Relaxed structures: FeCo2

Films of FeCo2 with (0001) faces were cut to different thicknesses. Each has the bulk's composition, and bare surfaces. Indices refer to the conventional cell of the ordered crystal (P-3m1). On the cubic axes of the simpler crystal in which Fe and Co aren't told apart, (0001) is of the type {111}. The in-plane lattice was held at the bulk's, and all atoms relaxed.

FeCo2 (P-3m1), spin-polarized, relaxed in PBE (GPAW):
{"group": "P-3m1", "cell": {"a": 2.515, "c": 6.195}, "sites": [["Co", "2d", "1/3", "2/3", 0.3383], ["Fe", "1a", 0, 0, 0]]}

The (0001) surface of FeCo2 (P-3m1), 6.2 Å film, spin-polarized, relaxed in PBE (GPAW):
3
Lattice="2.5149 0 0 -1.2575 2.178 0 0 0 17.1752" pbc="T T F"
Co 1.257 0.726 6.559
Fe 0 0 8.588
Co 0 1.452 10.616

The (0001) surface of FeCo2 (P-3m1), 12.3 Å film, spin-polarized, relaxed in PBE (GPAW):
6
Lattice="2.5149 0 0 -1.2575 2.178 0 0 0 23.349" pbc="T T F"
Co 1.257 0.726 6.548
Fe 0 0 8.59
Co 0 1.452 10.666
Co 1.257 0.726 12.683
Fe 0 0 14.759
Co 0 1.452 16.801

The (0001) surface of FeCo2 (P-3m1), 18.5 Å film, spin-polarized, relaxed in PBE (GPAW):
9
Lattice="2.5149 0 0 -1.2575 2.178 0 0 0 29.5228" pbc="T T F"
Co 1.257 0.726 6.531
Fe 0 0 8.576
Co 0 1.452 10.658
Co 1.257 0.726 12.669
Fe 0 0 14.761
Co 0 1.452 16.854
Co 1.257 0.726 18.865
Fe 0 0 20.946
Co 0 1.452 22.991
